Relaxed structures: EuSn3

One point defect at a time was put into EuSn3: Sn vacancy (site 2 of 2); Eu interstitial. The perfect cell has 32 atoms. Its lattice was held, and the atoms relaxed.

A neutral Sn vacancy (site 2 of 2) in EuSn3 (P4/mmm), 32-atom cell, spin-polarized, relaxed in PBEsol:
{"group": "I4/mmm", "cell": {"a": 9.367, "c": 18.7}, "sites": [["Eu", "8f", 0.25, 0.25, 0.25], ["Eu", "8h", 0.2477, 0.2477, 0.5], ["Sn", "2b", 0, 0, 0.5], ["Sn", "4c", 0, 0.5, 0], ["Sn", "4d", 0, 0.5, 0.25], ["Sn", "4e", 0, 0, 0.2503], ["Sn", "16n", 0, 0.2438, 0.1233], ["Sn", "16n", 0, 0.253, 0.3747]]}

A neutral Eu interstitial in EuSn3 (P4/mmm), 32-atom cell, spin-polarized, relaxed in PBEsol:
{"group": "I4mm", "cell": {"a": 9.367, "c": 18.7}, "sites": [["Eu", "2a", 0, 0, 0.625], ["Eu", "8c", 0.2465, 0.2465, 0.7495], ["Eu", "8c", 0.2465, 0.2465, 0.5005], ["Sn", "2a", 0, 0, 0.2514], ["Sn", "2a", 0, 0, 0.4704], ["Sn", "2a", 0, 0, 0.7798], ["Sn", "2a", 0, 0, 0.9984], ["Sn", "4b", 0, 0.5, 0.2557], ["Sn", "4b", 0, 0.5, 0.4943], ["Sn", "8d", 0, 0.2383, 0.1249], ["Sn", "8d", 0, 0.2524, 0.3704], ["Sn", "8d", 0, 0.2524, 0.8797], ["Sn", "8d", 0, 0.309, 0.625]]}
